Computed properties of ScLaBiFeO6 (R3)

This crystal was built from ScBi2FeO6 (R3; itself made from BiFeO3 by substitution) by replacing 50% of the Bi by La in an ordered pattern.

Structure relaxed by PBEsol in our DFT code. Also run on that structure: the hybrid HSE06 (VASP).

Computing times, on virtual CPUs of a shared Intel Xeon (Granite Rapids) server
Method | k-points | One run
PBEsol (our DFT code) | 6×6×6 | 3 min on 1 CPU
r2SCAN+rVV10 (our DFT code) | 6×6×6 | 2.7 min on 2 CPUs
HSE06 (VASP) | 3×3×3 | not given
One run is the wall time to compute the 10-atom cell from scratch, at fixed geometry with those k-points, plus any analysis of its bands, orbitals and charges, which differs between methods.

The HSE06 k-mesh misses a band edge, which was reached by a step of 0.12 eV along the PBEsol bands. Spin-orbit coupling is left out of the properties listed below, though the crystal holds Bi. Bulk ScLaBiFeO6 was computed with parallel spins. At its relaxed geometry under PBEsol, the lower of two antiparallel starts ends about 20 meV per magnetic atom lower, so the moment, gap and stability given are not the ground state's.

The crystal is trigonal (R3). Its primitive cell in JSON:
{"lattice_angstrom": [[-2.8261, -1.6316, -4.6102], [0.0, 3.2633, -4.6102], [2.8261, -1.6316, -4.6102]], "species": ["O", "O", "O", "O", "O", "O", "Sc", "Fe", "La", "Bi"], "fractional": [[0.0503, 0.8832, 0.4287], [0.8832, 0.4287, 0.0503], [0.4287, 0.0503, 0.8832], [0.5388, 0.9532, 0.3796], [0.9532, 0.3796, 0.5388], [0.3796, 0.5388, 0.9532], [0.7174, 0.7174, 0.7174], [0.2245, 0.2245, 0.2245], [0.4804, 0.4804, 0.4804], [0.9978, 0.9978, 0.9978]]}

Property | PBEsol | HSE06
Band gap (eV) | 0.80 | 3.39
Formation energy (eV/atom) | −2.395 | n/a
Spin moment per atom (μB) | 0.50 | 0.50
Volume per atom (Å³) | 12.76 | n/a

In PBEsol the valence edge is mainly O p and Fe d; the conduction edge is mainly Fe d.

At 0 K, PBEsol finds no imaginary vibration at the zone centre.